Relaxed structures: MgAu2SiS4

Sheets with different numbers of (010) layers were taken from layered MgAu2SiS4, stacked as in the bulk. Each sheet stands free in vacuum, and its atoms and in-plane lattice relaxed.

MgAu2SiS4 (Pmn21), relaxed in PBE+D3(BJ):
{"group": "Pmn2_1", "cell": {"a": 7.587, "b": 6.91, "c": 6.352}, "sites": [["Au", "4b", 0.2015, 0.248, 0.0579], ["Mg", "2a", 0, 0.3536, 0.4323], ["S", "2a", 0, 0.4169, 0.8324], ["S", "2a", 0, 0.6922, 0.327], ["S", "4b", 0.23, 0.855, 0.9018], ["Si", "2a", 0, 0.6952, 0.9939]]}

A sheet of MgAu2SiS4 (Pmn21), 1 layer, relaxed in PBE+D3(BJ):
16
Lattice="6.3099 0 0 0 7.5331 0 0 0 17.9501" pbc="T T F"
S 2.512 2.003 6.436
S 2.512 5.53 6.436
Au 0.4 1.528 7.341
Au 0.4 6.006 7.341
Si 3.09 3.767 7.51
S 5.212 3.767 7.593
Mg 2.735 0 7.982
S 5.255 0 8.476
S 2.1 3.767 9.474
Mg 5.89 3.767 9.968
S 2.057 0 10.357
Si 6.245 0 10.44
Au 3.555 2.239 10.609
Au 3.555 5.294 10.609
S 5.667 1.763 11.514
S 5.667 5.77 11.514

A sheet of MgAu2SiS4 (Pmn21), 2 layers, relaxed in PBE+D3(BJ):
32
Lattice="6.3299 0 0 0 7.5571 0 0 0 25.4553" pbc="T T F"
S 2.518 2.026 6.728
S 2.518 5.531 6.728
Au 0.404 1.542 7.615
Au 0.404 6.015 7.615
Si 3.097 3.779 7.826
S 5.219 3.779 7.874
Mg 2.75 0 8.223
S 5.27 0 8.713
S 2.106 3.779 9.784
Mg 5.893 3.779 10.231
S 2.08 0 10.582
Si 6.294 0 10.645
Au 3.529 2.265 10.988
Au 3.529 5.292 10.988
S 5.71 1.754 11.727
S 5.71 5.803 11.727
S 2.545 2.024 13.728
S 2.545 5.533 13.728
Au 0.364 1.513 14.467
Au 0.364 6.044 14.467
Si 3.129 3.779 14.81
S 5.245 3.779 14.873
Mg 2.728 0 15.224
S 5.27 0 15.672
S 2.105 3.779 16.742
Mg 5.915 3.779 17.232
S 2.054 0 17.581
Si 6.262 0 17.629
Au 3.569 2.237 17.84
Au 3.569 5.32 17.84
S 5.683 1.753 18.728
S 5.683 5.805 18.728
